Relaxed structures: TiPtSe2Te2

One point defect at a time was put into TiPtSe2Te2: Ti vacancy; Se vacancy (next to 1 Pt and 2 Ti); Ti interstitial. The perfect cell has 24 atoms. Its lattice was held, and the atoms relaxed.

A neutral Ti vacancy in TiPtSe2Te2 (Pm), 24-atom cell, relaxed in PBE+D3(BJ) (VASP):
23
Lattice="-5.9118 0 6.1138 5.9788 0 6.1791 -5.9453 7.4665 -0.0326" pbc="T T T"
Se -1.703 1.973 0.87
Te 1.342 0 1.536
Te -4.139 3.705 2.085
Pt -0.042 1.894 2.825
Pt -5.987 5.573 2.793
Se -1.25 0 4.049
Se -1.253 3.725 4.132
Te 1.541 1.787 5.012
Te -4.404 5.679 4.979
Te -4.382 2.115 5.122
Ti -0.116 0 6.465
Ti -0.163 3.651 6.516
Ti -6.108 3.816 6.483
Se -1.669 5.494 7.017
Se -7.648 5.686 7.13
Se -1.703 1.78 7.163
Te -4.105 3.761 8.232
Te 1.825 0 8.272
Pt 0.04 1.85 9.113
Pt -5.905 5.617 9.08
Se -1.178 0 10.336
Se -1.219 3.741 10.278
Te -4.348 5.351 11.268

A neutral Se vacancy (next to 1 Pt and 2 Ti) in TiPtSe2Te2 (Pm), 24-atom cell, relaxed in PBE+D3(BJ) (VASP):
23
Lattice="-5.9118 0 6.1138 5.9788 0 6.1791 -5.9453 7.4665 -0.0326" pbc="T T T"
Ti -0.189 0.054 0.265
Se -1.818 1.867 0.835
Te 1.755 0.095 2.052
Te -4.184 3.732 2.085
Pt -0.1 1.867 2.847
Pt -5.916 5.624 2.872
Se -1.287 0.015 4.132
Se -1.287 3.718 4.132
Te -4.384 5.555 5.109
Te -4.301 1.867 5.23
Te 1.289 1.867 5.183
Ti -6.101 3.68 6.379
Ti -0.087 3.911 6.42
Ti -6.032 7.289 6.387
Se -7.664 5.565 7.047
Se -1.718 5.635 7.08
Te -4.157 3.639 8.166
Te 1.794 0.002 8.264
Pt 0.09 1.867 8.985
Pt -5.882 5.576 9.018
Se -1.214 0.047 10.137
Se -1.214 3.687 10.137
Te -4.35 5.644 11.255

A neutral Ti interstitial in TiPtSe2Te2 (Pm), 24-atom cell, relaxed in PBE+D3(BJ) (VASP):
25
Lattice="-5.9118 0 6.1138 5.9788 0 6.1791 -5.9453 7.4665 -0.0326" pbc="T T T"
Se -1.688 1.715 0.754
Te -4.073 3.771 1.817
Pt 0.099 1.745 2.657
Pt -5.662 5.6 2.875
Se -1.272 3.538 3.892
Se -7.076 7.431 3.968
Te -4.341 1.854 4.918
Te 1.605 1.879 4.95
Pt -2.034 5.6 5.021
Te -4.556 5.6 5.224
Ti -0.094 3.844 6.143
Ti -0.094 7.356 6.143
Ti -0.076 0.212 6.384
Ti -6.021 3.521 6.351
Se -1.655 2.019 6.9
Se -7.385 5.6 7.083
Se -1.619 5.6 7.395
Te -9.984 7.429 7.93
Te -4.124 3.742 8.156
Te -4.124 7.458 8.156
Pt 0.133 1.989 8.804
Ti -6.006 5.6 9.247
Se -1.239 0.195 10.038
Se -1.097 3.769 10.147
Te -4.08 5.6 11.149
